Crystal record: V2Fe3Ni4 (C2/m)

The starting structure is a calculated one from the Alexandria database (agm005654611).

The geometry is from PBEsol (VASP, 500 eV cutoff) under symmetry constraints. Values from the machine-learned potential SevenNet-l3i5 follow a separate relaxation.

Computing times, on virtual CPUs of a shared Intel Xeon server
Method | k-points | One run
PBEsol (VASP) | 10×10×4 | not given
r2SCAN (VASP) | 10×10×4 | not given
mBEEF (VASP) | 10×10×4 | not given
SevenNet-l3i5 | n/a | under 1 s on 1 CPU
PBEsol+DMFT (w2dynamics) | 10×10×10 | 20 min on 16 CPUs
One run is the wall time to compute the 9-atom cell from scratch, at fixed geometry with those k-points, plus any analysis of its bands, orbitals and charges, which differs between methods. DMFT's k-points and times are for primitive cells, which can have fewer atoms, and one run covers its bands and all the iterations of its loop.

The spins were started parallel, and another order may lie lower.

Property | Method and value
Formation energy (eV/atom) | SevenNet-l3i5 gives −0.189
Volume per atom (Å³) | SevenNet-l3i5 gives 11.52
Bulk modulus (GPa) | SevenNet-l3i5 gives 165

Dynamical mean-field theory (PBEsol+DMFT in w2dynamics; U = 6.6 eV and J = 0.82 eV on Fe d; U = 8.5 eV and J = 0.93 eV on Ni d; U = 4.9 eV and J = 0.64 eV on V d) describes the paramagnet at 600 K. Such results depend on U and J. The paramagnet is a metal whose quasiparticles are damped, so its mass enhancement is rough. It has a mass enhancement of 2.0 and unscreened d moments of up to 1.1 μB.

At 0 K, SevenNet-l3i5 finds it unstable, with imaginary vibration in a supercell of 36 atoms (down to 38i cm⁻¹).

The crystal is monoclinic (C2/m). Its primitive cell in JSON:
{"lattice_angstrom": [[4.0255, -1.7457, -0.008], [4.0255, 1.7457, -0.008], [-2.6214, 0.0, 6.9958]], "species": ["V", "V", "Fe", "Fe", "Fe", "Ni", "Ni", "Ni", "Ni"], "fractional": [[0.332, 0.332, 0.7752], [0.668, 0.668, 0.2248], [0.0, 0.0, 0.0], [0.3362, 0.3362, 0.4437], [0.6638, 0.6638, 0.5563], [0.0022, 0.0022, 0.6684], [0.9978, 0.9978, 0.3316], [0.3325, 0.3325, 0.109], [0.6675, 0.6675, 0.891]]}